Relaxed structures: AgIn

In AgIn, every In atom was replaced by Sn or Au. Each began in the structure of AgIn, and the atoms and the lattice relaxed within its symmetry.

AgIn (P4/nmm), relaxed in PBEsol (our DFT code):
{"group": "P4/nmm", "origin": 2, "cell": {"a": 3.089, "c": 8.536}, "sites": [["Ag", "2c", 0.25, 0.25, 0.8919], ["In", "2c", 0.25, 0.25, 0.3477]]}

AgIn (P4/nmm), relaxed in AM05 (VASP):
{"group": "P4/nmm", "origin": 2, "cell": {"a": 3.089, "c": 8.537}, "sites": [["Ag", "2c", 0.25, 0.25, 0.8918], ["In", "2c", 0.25, 0.25, 0.3481]]}

AgIn (P4/nmm), relaxed in r2SCAN-L (VASP):
{"group": "P4/nmm", "origin": 2, "cell": {"a": 3.15, "c": 8.749}, "sites": [["Ag", "2c", 0.25, 0.25, 0.8931], ["In", "2c", 0.25, 0.25, 0.3481]]}

AgIn (P4/nmm), relaxed in LAK (VASP):
{"group": "P4/nmm", "origin": 2, "cell": {"a": 3.204, "c": 9.113}, "sites": [["Ag", "2c", 0.25, 0.25, 0.8919], ["In", "2c", 0.25, 0.25, 0.3525]]}

AgSn (P4/nmm), relaxed in PBEsol (our DFT code):
{"group": "P4/nmm", "origin": 2, "cell": {"a": 3.181, "c": 8.374}, "sites": [["Ag", "2c", 0.25, 0.25, 0.8965], ["Sn", "2c", 0.25, 0.25, 0.3373]]}

AgSn (P4/nmm), relaxed in AM05 (VASP):
{"group": "P4/nmm", "origin": 2, "cell": {"a": 3.182, "c": 8.343}, "sites": [["Ag", "2c", 0.25, 0.25, 0.8961], ["Sn", "2c", 0.25, 0.25, 0.3382]]}

AgSn (P4/nmm), relaxed in r2SCAN-L (VASP) (doubtful: it relaxed to a cell whose proportions differ from the given one's by over 8%):
{"group": "P4/nmm", "origin": 2, "cell": {"a": 3.141, "c": 9.201}, "sites": [["Ag", "2c", 0.25, 0.25, 0.8989], ["Sn", "2c", 0.25, 0.25, 0.3333]]}

AgAu (P4/nmm), relaxed in PBEsol (our DFT code):
{"group": "P4/nmm", "origin": 2, "cell": {"a": 2.893, "c": 8.032}, "sites": [["Ag", "2c", 0.25, 0.25, 0.8758], ["Au", "2c", 0.25, 0.25, 0.3733]]}

AgAu (P4/nmm), relaxed in AM05 (VASP):
{"group": "P4/nmm", "origin": 2, "cell": {"a": 2.891, "c": 8.013}, "sites": [["Ag", "2c", 0.25, 0.25, 0.8755], ["Au", "2c", 0.25, 0.25, 0.3735]]}

AgAu (P4/nmm), relaxed in r2SCAN-L (VASP):
{"group": "P4/nmm", "origin": 2, "cell": {"a": 2.952, "c": 8.203}, "sites": [["Ag", "2c", 0.25, 0.25, 0.8759], ["Au", "2c", 0.25, 0.25, 0.3728]]}

AgAu (P4/nmm), relaxed in LAK (VASP):
{"group": "P4/nmm", "origin": 2, "cell": {"a": 3.007, "c": 8.535}, "sites": [["Ag", "2c", 0.25, 0.25, 0.8747], ["Au", "2c", 0.25, 0.25, 0.3727]]}

AgAu (P4/nmm), held on the lattice of AgIn, relaxed in PBEsol (our DFT code) (doubtful):
{"group": "P4/nmm", "origin": 2, "cell": {"a": 3.089, "c": 8.535}, "sites": [["Ag", "2c", 0.25, 0.25, 0.8642], ["Au", "2c", 0.25, 0.25, 0.38]]}

AgAu (P4/nmm), held on the lattice of AgIn, relaxed in AM05 (VASP):
{"group": "P4/nmm", "origin": 2, "cell": {"a": 3.09, "c": 8.537}, "sites": [["Ag", "2c", 0.25, 0.25, 0.8626], ["Au", "2c", 0.25, 0.25, 0.3809]]}

AgAu (P4/nmm), held on the lattice of AgIn, relaxed in r2SCAN-L (VASP):
{"group": "P4/nmm", "origin": 2, "cell": {"a": 3.15, "c": 8.744}, "sites": [["Ag", "2c", 0.25, 0.25, 0.8639], ["Au", "2c", 0.25, 0.25, 0.3774]]}

AgAu (P4/nmm), held on the lattice of AgIn, relaxed in LAK (VASP):
{"group": "P4/nmm", "origin": 2, "cell": {"a": 3.204, "c": 9.109}, "sites": [["Ag", "2c", 0.25, 0.25, 0.869], ["Au", "2c", 0.25, 0.25, 0.3665]]}
